Relaxed structures: La2Pt3AgGe4

In La2Pt3AgGe4, one Ge atom in 12 (site 3 of 3) was replaced by Zn, Ga or Sb. All runs used one cell of 30 atoms, in which the atoms and the lattice relaxed.

La2Pt3AgGe4 (C222), relaxed in r2SCAN:
{"group": "C222", "cell": {"a": 6.255, "b": 6.259, "c": 10.112}, "sites": [["Ag", "2b", 0, 0.5, 0], ["Ge", "2c", 0, 0.5, 0.5], ["Ge", "2d", 0, 0, 0.5], ["Ge", "4k", 0.25, 0.25, 0.1361], ["La", "4k", 0.25, 0.25, 0.7461], ["Pt", "2a", 0, 0, 0], ["Pt", "4k", 0.25, 0.25, 0.3825]]}

La2Pt3AgGe4 (C222), relaxed in PBEsol:
{"group": "C222", "cell": {"a": 6.198, "b": 6.208, "c": 10.05}, "sites": [["Ag", "2b", 0, 0.5, 0], ["Ge", "2c", 0, 0.5, 0.5], ["Ge", "2d", 0, 0, 0.5], ["Ge", "4k", 0.25, 0.25, 0.1355], ["La", "4k", 0.25, 0.25, 0.7459], ["Pt", "2a", 0, 0, 0], ["Pt", "4k", 0.25, 0.25, 0.3807]]}

La2Pt3AgGe4 (C222), relaxed in HSE06:
{"group": "C222", "cell": {"a": 6.236, "b": 6.241, "c": 10.109}, "sites": [["Ag", "2b", 0, 0.5, 0], ["Ge", "2c", 0, 0.5, 0.5], ["Ge", "2d", 0, 0, 0.5], ["Ge", "4k", 0.25, 0.25, 0.1367], ["La", "4k", 0.25, 0.25, 0.7454], ["Pt", "2a", 0, 0, 0], ["Pt", "4k", 0.25, 0.25, 0.3835]]}

La2Pt3AgGe4 (C222), relaxed in HSE12s:
{"group": "C222", "cell": {"a": 6.236, "b": 6.237, "c": 10.1}, "sites": [["Ag", "2b", 0, 0.5, 0], ["Ge", "2c", 0, 0.5, 0.5], ["Ge", "2d", 0, 0, 0.5], ["Ge", "4k", 0.25, 0.25, 0.137], ["La", "4k", 0.25, 0.25, 0.7455], ["Pt", "2a", 0, 0, 0], ["Pt", "4k", 0.25, 0.25, 0.3841]]}

Zn substituting for Ge (site 3 of 3) in La2Pt3AgGe4 (C222), 1 in 12, relaxed in r2SCAN:
30
Lattice="4.4356 4.4417 0 -8.857 4.4274 0 0 0 10.0769" pbc="T T T"
Ag -2.221 2.215 0.015
Pt -0.01 4.506 0.044
Ag -6.631 6.649 0.015
Pt -4.407 8.8 0.044
Ge -6.625 4.43 1.354
Ge -2.227 4.435 1.354
Ge 2.22 4.439 1.355
La 0.002 2.218 2.548
La -4.435 2.222 2.581
La -4.418 6.642 2.581
Pt -6.655 4.444 3.844
Pt -2.197 4.42 3.844
Pt 2.22 4.439 3.853
Ge -0.003 0.005 5.047
Ge -2.206 2.215 5.05
Ge 2.211 2.222 5.05
Ge -4.426 4.432 5.024
Ge 0.007 4.432 5.047
Ge -2.208 6.653 5.018
Pt -4.43 2.218 6.205
Pt 0.002 2.218 6.247
Pt -4.422 6.646 6.205
La -6.64 4.411 7.488
La 2.22 4.439 7.485
La -2.212 4.453 7.488
Ge -4.431 2.238 8.691
Ge -4.421 6.626 8.691
Zn 0.002 2.218 8.787
Pt -4.426 4.432 10.061
Ag -2.208 6.653 10.064

Zn substituting for Ge (site 3 of 3) in La2Pt3AgGe4 (C222), 1 in 12, relaxed in PBEsol:
30
Lattice="4.4003 4.405 0 -8.7845 4.3889 0 0 0 10.0108" pbc="T T T"
Ag -2.213 2.198 0.015
Pt -0.01 4.475 0.043
Ag -6.566 6.591 0.015
Pt -4.369 8.719 0.043
Ge -6.568 4.393 1.341
Ge -2.211 4.396 1.341
Ge 2.203 4.402 1.339
La 0.003 2.2 2.527
La -4.398 2.2 2.567
La -4.381 6.588 2.567
Pt -6.6 4.406 3.804
Pt -2.179 4.382 3.804
Pt 2.203 4.402 3.809
Ge -0.004 0.008 5.013
Ge -2.185 2.194 5.016
Ge 2.191 2.206 5.016
Ge -4.39 4.394 4.99
Ge 0.009 4.391 5.013
Ge -2.189 6.597 4.984
Pt -4.394 2.197 6.178
Pt 0.003 2.2 6.227
Pt -4.385 6.591 6.178
La -6.589 4.379 7.437
La -2.19 4.41 7.437
La 2.203 4.402 7.439
Ge -4.398 2.22 8.637
Ge -4.381 6.568 8.637
Zn 0.003 2.2 8.739
Pt -4.39 4.394 9.996
Ag -2.189 6.597 10

Zn substituting for Ge (site 3 of 3) in La2Pt3AgGe4 (C222), 1 in 12, relaxed in HSE06:
30
Lattice="4.4245 4.4305 0 -8.8368 4.4183 0 0 0 10.0821" pbc="T T T"
Ag -2.241 2.214 0.024
Ag -6.592 6.63 0.024
Pt -0.012 4.522 0.056
Pt -4.396 8.753 0.056
Ge -6.607 4.416 1.362
Ge -2.226 4.428 1.362
Ge 2.214 4.428 1.36
La -4.426 2.221 2.596
La 0.002 2.213 2.556
La -4.407 6.624 2.596
Pt -6.641 4.435 3.855
Pt -2.192 4.41 3.855
Pt 2.214 4.428 3.863
Ge -0.002 0.007 5.049
Ge -4.416 4.422 5.023
Ge 0.006 4.42 5.049
Ge -2.204 6.638 5.018
Ge -2.199 2.21 5.051
Ge 2.203 2.216 5.051
Pt -4.418 2.213 6.193
Pt 0.002 2.213 6.242
Pt -4.415 6.632 6.193
La -6.62 4.393 7.474
La 2.214 4.428 7.473
La -2.213 4.452 7.474
Ge -4.432 2.242 8.681
Ge -4.401 6.603 8.681
Zn 0.002 2.213 8.801
Pt -4.416 4.422 10.062
Ag -2.204 6.638 10.068

Ga substituting for Ge (site 3 of 3) in La2Pt3AgGe4 (C222), 1 in 12, relaxed in r2SCAN:
30
Lattice="4.4358 4.4374 0 -8.8532 4.419 0 0 0 10.0905" pbc="T T T"
Ag -2.222 2.213 0.006
Pt -0.005 4.448 0.015
Ag -6.625 6.637 0.006
Pt -4.406 8.84 0.015
Ge -6.633 4.424 1.364
Ge -2.214 4.426 1.364
Ge 2.221 4.434 1.362
La -4.43 2.216 2.579
La 0.003 2.216 2.552
La -4.417 6.634 2.579
Pt -6.649 4.433 3.856
Pt -2.198 4.418 3.856
Pt 2.221 4.434 3.86
Ge -4.424 4.425 5.031
Ge -2.206 6.644 5.03
Ge -0.002 0.006 5.054
Ge -2.205 2.211 5.055
Ge 2.211 2.22 5.055
Ge 0.008 4.426 5.054
Pt -4.43 2.214 6.216
Pt -4.418 6.637 6.216
Pt 0.003 2.216 6.257
La -6.63 4.409 7.513
La -2.217 4.442 7.513
La 2.221 4.434 7.512
Ge -4.425 2.215 8.706
Ge -4.422 6.635 8.706
Ga 0.003 2.216 8.766
Pt -4.424 4.425 10.083
Ag -2.206 6.644 10.085

Ga substituting for Ge (site 3 of 3) in La2Pt3AgGe4 (C222), 1 in 12, relaxed in PBEsol:
30
Lattice="4.4013 4.4021 0 -8.7781 4.3776 0 0 0 10.0281" pbc="T T T"
Ag -2.205 2.194 0.007
Pt -0.002 4.42 0.017
Ag -6.565 6.578 0.007
Pt -4.367 8.754 0.017
Ge 2.205 4.398 1.348
Ge -6.574 4.384 1.35
Ge -2.196 4.388 1.35
La 0.004 2.197 2.537
La -4.393 2.193 2.566
La -4.377 6.578 2.566
Pt -6.591 4.392 3.815
Pt -2.179 4.38 3.815
Pt 2.205 4.398 3.818
Ge -0.002 0.007 5.021
Ge -2.185 2.191 5.023
Ge 2.193 2.203 5.023
Ge -4.385 4.386 5.001
Ge 0.011 4.387 5.021
Ge -2.184 6.587 4.999
Pt -4.392 2.192 6.194
Pt 0.004 2.197 6.235
Pt -4.378 6.58 6.194
La -6.576 4.371 7.463
La -2.194 4.401 7.463
La 2.205 4.398 7.463
Ge -4.388 2.196 8.658
Ga 0.004 2.197 8.718
Ge -4.382 6.575 8.658
Pt -4.385 4.386 10.021
Ag -2.184 6.587 10.022

Ga substituting for Ge (site 3 of 3) in La2Pt3AgGe4 (C222), 1 in 12, relaxed in HSE06:
30
Lattice="4.4256 4.4261 0 -8.8282 4.4031 0 0 0 10.0936" pbc="T T T"
Ag -2.225 2.207 0.01
Pt -0.004 4.445 0.021
Ag -6.595 6.614 0.01
Pt -4.391 8.803 0.021
Ge -6.614 4.408 1.371
Ge -2.207 4.414 1.371
Ge 2.217 4.422 1.37
La -4.419 2.209 2.59
La 0.004 2.209 2.558
La -4.402 6.612 2.59
Pt -6.63 4.418 3.865
Pt -2.191 4.403 3.865
Pt 2.217 4.422 3.872
Ge -4.41 4.411 5.031
Ge -2.197 6.624 5.029
Ge -0.001 0.006 5.056
Ge -2.198 2.204 5.058
Ge 2.206 2.214 5.058
Ge 0.009 4.412 5.056
Pt -4.417 2.206 6.206
Pt 0.004 2.209 6.25
Pt -4.403 6.616 6.206
La -6.609 4.39 7.502
La -2.211 4.432 7.502
La 2.217 4.422 7.505
Ge -4.415 2.21 8.699
Ge -4.406 6.612 8.699
Ga 0.004 2.209 8.768
Pt -4.41 4.411 10.088
Ag -2.197 6.624 10.085

Sb substituting for Ge (site 3 of 3) in La2Pt3AgGe4 (C222), 1 in 12, relaxed in r2SCAN:
30
Lattice="4.4446 4.4477 0 -8.8807 4.4392 0 0 0 10.1714" pbc="T T T"
Ag -2.217 6.666 0
Ag -2.364 2.247 0.06
Pt -0.033 4.632 0.075
Ag -6.513 6.637 0.06
Pt -4.4 8.7 0.075
Ge -6.64 4.427 1.41
Ge 2.224 4.446 1.386
Ge -2.238 4.457 1.41
La 0.001 2.222 2.579
La -4.433 6.668 2.604
La 0 6.664 2.604
Pt -6.648 4.428 3.904
Pt 2.224 4.446 3.88
Pt -2.23 4.457 3.904
Ge -2.235 2.22 5.055
Ge -4.439 4.442 5.093
Ge 0.003 4.457 5.058
Ge -6.643 6.665 5.055
Ge -2.217 6.666 5.094
Ge -4.436 8.875 5.058
Pt 0.001 2.222 6.172
Pt -4.445 6.673 6.27
Pt 0.012 6.659 6.27
La -6.651 4.435 7.559
La -2.226 4.449 7.559
La 2.224 4.446 7.567
Ge -4.482 2.26 8.746
Ge -4.396 6.624 8.746
Sb 0.001 2.222 8.836
Pt -4.439 4.442 10.142

Sb substituting for Ge (site 3 of 3) in La2Pt3AgGe4 (C222), 1 in 12, relaxed in PBEsol:
30
Lattice="4.4062 4.4088 0 -8.8064 4.4027 0 0 0 10.1038" pbc="T T T"
Ag -2.199 6.609 0.002
Ag -2.343 2.23 0.056
Pt -0.034 4.579 0.07
Ag -6.462 6.58 0.056
Pt -4.364 8.64 0.07
Ge -6.581 4.389 1.395
Ge -2.223 4.42 1.395
Ge 2.204 4.408 1.365
La 0.001 2.203 2.561
La -4.397 6.612 2.589
La -0.001 6.607 2.589
Pt 2.204 4.408 3.834
Pt -6.594 4.393 3.861
Pt -2.21 4.416 3.861
Ge -2.214 2.2 5.022
Ge 0.003 4.418 5.025
Ge -6.591 6.61 5.022
Ge -4.401 8.801 5.025
Ge -4.402 4.405 5.058
Ge -2.199 6.609 5.06
Pt 0.001 2.203 6.157
Pt -4.409 6.616 6.242
Pt 0.011 6.602 6.242
La -6.597 4.398 7.509
La -2.207 4.412 7.509
La 2.204 4.408 7.52
Ge -4.447 2.242 8.692
Ge -4.357 6.567 8.692
Sb 0.001 2.203 8.788
Pt -4.402 4.405 10.083

Sb substituting for Ge (site 3 of 3) in La2Pt3AgGe4 (C222), 1 in 12, relaxed in HSE06:
30
Lattice="4.4268 4.4298 0 -8.8496 4.4259 0 0 0 10.1732" pbc="T T T"
Ag -2.211 6.642 0.002
Ag -2.342 2.24 0.055
Pt -0.034 4.595 0.064
Ag -6.507 6.614 0.055
Pt -4.387 8.689 0.064
Ge -6.615 4.411 1.418
Ge -2.233 4.444 1.418
Ge 2.214 4.429 1.393
La 0.001 2.214 2.593
La -4.422 6.648 2.611
La 0 6.636 2.611
Pt -6.623 4.413 3.913
Pt -2.225 4.441 3.913
Pt 2.214 4.429 3.888
Ge -2.23 2.213 5.056
Ge -4.424 4.427 5.096
Ge 0.001 4.444 5.058
Ge -6.618 6.642 5.056
Ge -2.211 6.642 5.097
Ge -4.422 8.84 5.058
Pt 0.001 2.214 6.166
Pt -4.429 6.648 6.268
Pt 0.008 6.636 6.268
La -6.63 4.423 7.552
La -2.219 4.432 7.552
La 2.214 4.429 7.559
Ge -4.464 2.251 8.748
Ge -4.384 6.603 8.748
Sb 0.001 2.214 8.821
Pt -4.424 4.427 10.15

Sb substituting for Ge (site 3 of 3) in La2Pt3AgGe4 (C222), 1 in 12, relaxed in HSE12s:
30
Lattice="4.4254 4.4273 0 -8.8465 4.4231 0 0 0 10.1665" pbc="T T T"
Ag -2.21 6.638 0.002
Ag -2.336 2.236 0.054
Pt -0.029 4.586 0.062
Ag -6.509 6.613 0.054
Pt -4.391 8.69 0.062
Ge -6.615 4.408 1.419
Ge -2.23 4.441 1.419
Ge 2.213 4.427 1.399
La 0.001 2.213 2.591
La -4.42 6.643 2.608
La 0 6.633 2.608
Pt -6.621 4.41 3.915
Pt -2.224 4.439 3.915
Pt 2.213 4.427 3.893
Ge -2.231 2.212 5.053
Ge -4.423 4.424 5.092
Ge 0 4.442 5.055
Ge -6.614 6.637 5.053
Ge -2.21 6.638 5.094
Ge -4.42 8.834 5.055
Pt 0.001 2.213 6.153
Pt -4.427 6.644 6.26
Pt 0.007 6.632 6.26
La -6.626 4.419 7.549
La -2.219 4.43 7.549
La 2.213 4.427 7.552
Ge -4.461 2.247 8.742
Ge -4.384 6.602 8.742
Sb 0.001 2.213 8.808
Pt -4.423 4.424 10.144
